Relaxed structures: InGaAl2P4

In InGaAl2P4, one In atom in 4 was replaced by Sn or Pb. All runs used one cell of 32 atoms, in which the atoms and the lattice relaxed.

Sn substituting for In in InGaAl2P4 (P-42m), 1 in 4, relaxed in PBE (VASP):
{"group": "I-42m", "cell": {"a": 11.206, "c": 11.272}, "sites": [["Al", "16j", 0.002, 0.2507, 0.7491], ["Ga", "8i", 0.2495, 0.2495, 0.4977], ["In", "2b", 0, 0, 0.5], ["In", "4c", 0, 0.5, 0], ["P", "8i", 0.1305, 0.1305, 0.1321], ["P", "8i", 0.1309, 0.1309, 0.6304], ["P", "16j", 0.1297, 0.3695, 0.3682], ["Sn", "2a", 0, 0, 0]]}

Pb substituting for In in InGaAl2P4 (P-42m), 1 in 4, spin-polarized, relaxed in PBE (VASP):
{"group": "I-42m", "cell": {"a": 11.288, "c": 11.254}, "sites": [["Al", "16j", 0.0001, 0.2517, 0.7483], ["Ga", "8i", 0.2483, 0.2483, 0.4997], ["In", "2b", 0, 0, 0.5], ["In", "4c", 0, 0.5, 0], ["P", "8i", 0.1294, 0.1294, 0.6311], ["P", "8i", 0.1373, 0.1373, 0.1384], ["P", "16j", 0.1294, 0.3697, 0.8697], ["Pb", "2a", 0, 0, 0]]}
